Gd2MnNiO6 (P21/c)

The starting structure is Materials Project mp-1212655.

Method
VASP relaxed the atoms and the lattice in PBE+U, with PBE PAW potentials (O, Mn_pv, Ni_pv, Gd), a 520 eV cutoff, Gaussian smearing of 0.05 eV, U = 3.9 eV on Mn d, U = 6.2 eV on Ni d, U = 6 eV on Gd f and 5×4×3 k-points along the computed cell's own vectors. The spins are collinear and spin–orbit coupling is left out, so no moment has an orbital part. An atom's moment is the part within a sphere round it, so the atoms' moments needn't add up to the cell's. In a test, such moments on V to Ni lay typically 0.2 to 0.4 μB from measured ordered moments. In a test, a search of spin orders like the one below ended with antiparallel spins for three in four known antiferromagnets, and with parallel ones for seven in eight ferromagnets.

Computing times, on virtual CPUs of a shared Intel Xeon server
Method | k-points | Work | Runs | Total CPU time
PBE+U (VASP) | 5×4×3 | 1 cell of 20 atoms, relaxed | 8 | 20 h
A total includes any relaxation, mostly from another method's geometry, and further runs for band edges, spin states, other properties or references, whose cells and meshes can differ.

The PBE+U formation energy is against the pure elements, each relaxed by the same method but with no U on Mn or Ni. It includes the fitted corrections of Wang et al. (2021) that the Materials Project uses: −0.687 eV for each O, −1.668 eV for each Mn and −2.541 eV for each Ni. In a test on known compounds, such values lay typically 0.05 eV per atom from measured enthalpies, and over 0.18 in one case of ten. It doesn't show whether the crystal is stable against other compounds.

Structure
The crystal is monoclinic (P21/c). Its 20-atom cell in fractional coordinates:
a, b, c = 5.345, 5.611, 9.31 Å; α, β, γ = 90°, 124.77°, 90°
O 0.8574 0.4686 0.2581
O 0.1426 0.5314 0.7419
O 0.1426 0.9686 0.2419
O 0.8574 0.0314 0.7581
O 0.7585 0.7894 0.4466
O 0.2415 0.2106 0.5534
O 0.2415 0.2894 0.0534
O 0.7585 0.7106 0.9466
O 0.6577 0.3088 0.4509
O 0.3423 0.6912 0.5491
O 0.3423 0.8088 0.0491
O 0.6577 0.1912 0.9509
Mn 0 0.5 0.5
Mn 0 0 0
Ni 0.5 0.5 0
Ni 0.5 0 0.5
Gd 0.7323 0.0651 0.2489
Gd 0.2677 0.9349 0.7511
Gd 0.2677 0.5651 0.2511
Gd 0.7323 0.4349 0.7489

Spin moments in μB, in the same order of atoms:
PBE+U: −0.02 −0.02 −0.02 −0.02 −0.02 −0.02 −0.02 −0.02 −0.02 −0.02 −0.02 −0.02 3.19 3.19 1.75 1.75 6.85 6.85 6.85 6.85

Results
Net spin moment of the 20-atom cell: PBE+U gives 38.00 μB
Formation energy: PBE+U gives −2.801 eV/atom
Volume: PBE+U gives 11.47 Å³ per atom

In PBE+U the state given has parallel spins, and a gap at the computed k-points. Its spins started with sizes of 5 μB on Mn, 3 μB on Ni and 7 μB on Gd. The crystal was first relaxed from a start with parallel spins, and two other patterns of signs were then tried at that geometry. The first state is the one given. The nearest other had antiparallel spins that don't cancel, with a net moment of 18.00 μB for this cell, and lay 2 meV per atom of Gd, Mn or Ni above it. So small a difference leaves the true order open. The relaxation kept the symmetry of the atoms and their starting spins. Any distortions of under 0.02 Å were then averaged out.

Experiment
The measured saturation moment per atom is 1.89 μB at 2 K (Murthy et al., 2015; one of 2 reports; it includes the orbital moment), while PBE+U gives 1.90 μB. The measured magnetic order is ferromagnetic (Murthy et al., 2015).